Tetragonal PtInGa from first principles

This crystal was modelled from PtIn2 (Fm-3m) by making a 1 + 1 superlattice of In and Al (001) planes, then replacing Al by Ga.

Method
Our DFT code relaxed the cell in r2SCAN, with our DFT code's soft PAW datasets, plane waves to 500 eV, Gaussian smearing of 0.1 eV. A copy was also relaxed with PBEsol (our DFT code) and the machine-learned potential PET-OMat-S.

Computing times, on virtual CPUs of a shared AMD EPYC server
Method | k-points | One run
r2SCAN (our DFT code) | 9×9×7 | 44 s on 1 CPU
r2SCAN (VASP) | 9×9×7 | not given
PBEsol (our DFT code) | 9×9×7 | 32 s on 1 CPU
r2SCAN-L (VASP) | 9×9×7 | not given
HSE12+SOC (our DFT code) | 7×7×6 | 92 s on 16 CPUs
HSE06 (our DFT code) | 7×7×6 | 40 s on 4 CPUs
PET-OMat-S | n/a | under 1 s on 1 CPU
One run is the wall time to compute the 6-atom cell from scratch, at fixed geometry with those k-points, plus any analysis of its bands, orbitals and charges, which differs between methods.

The density of states is a broadened average over interpolated bands, and can be 20% or more from the value at the Fermi level itself.

Properties
Formation energy (eV/atom): r2SCAN gives −0.603, PBEsol gives −0.519, PET-OMat-S gives −0.519
Volume per atom (Å³): r2SCAN gives 19.59, PBEsol gives 19.37, PET-OMat-S gives 20.33
Bulk modulus (GPa): PET-OMat-S gives 88
Density of states at E_F (states/eV per atom): r2SCAN gives 0.38, PBEsol gives 0.40
Highest phonon at Γ (cm⁻¹): PBEsol gives 188, PET-OMat-S gives 171

It has no band gap in r2SCAN. It has none in HSE12+SOC or HSE06 either.

Stability
At 0 K, PBEsol finds no imaginary vibration at the zone centre.

Structure
The crystal is tetragonal (P4/nmm). Its primitive cell in fractional coordinates:
a, b, c = 4.362, 4.362, 6.178 Å; α, β, γ = 90°, 90°, 90°
Ga 0 0.5 0.75
Ga 0.5 0 0.75
In 0.5 0 0.25
In 0 0.5 0.25
Pt 0 0 0.969
Pt 0.5 0.5 0.531